Hexagonal AlB5As6 from first principles

This crystal was modelled from AlB5N6 (P-62m; itself made from BN by substitution) by replacing N by As.

How was it computed?
We optimised the atoms and lattice with plane-wave PBE+D3(BJ) in Quantum ESPRESSO, keeping the symmetry. We then ran r2SCAN+rVV10 (VASP) on the result.

Computing times, on virtual CPUs of a shared server
Method | k-points | One run
PBE+D3(BJ) (Quantum ESPRESSO) | 7×7×4 | 2.3 min on 4 CPUs
r2SCAN+rVV10 (VASP) | 7×7×4 | not given
One run is the wall time to compute the 12-atom cell from scratch, at fixed geometry with those k-points, plus any analysis of its bands, orbitals and charges, which differs between methods.

A machine-learned potential finds that this structure, once disturbed, distorts and gains at least 474 meV per atom.

Where are the atoms?
The crystal is hexagonal (P-62m). Its primitive cell in fractional coordinates:
a, b, c = 6.062, 6.062, 7.034 Å; α, β, γ = 90°, 90°, 120°
B 0 0.3349 0
B 0.3333 0.6667 0.5
B 0.3349 0 0
B 0.6667 0.3333 0.5
B 0.6651 0.6651 0
As 0.3333 0.6667 0
As 0.3731 0.3731 0.5
As 0.6667 0.3333 0
As 0.6269 0 0.5
As 0 0 0
As 0 0.6269 0.5
Al 0 0 0.5

Al has 3 As at 2.26 Å; B has 3 As at 1.91 to 2.03 Å.

What does the calculation predict?
Band gap (eV): PBE+D3(BJ) gives 0.28, r2SCAN+rVV10 gives 0.44
Formation energy (eV/atom): PBE+D3(BJ) gives 0.489
Volume per atom (Å³): PBE+D3(BJ) gives 18.65

What is known of its stability?
In PBE+D3(BJ) it is unstable against its elements.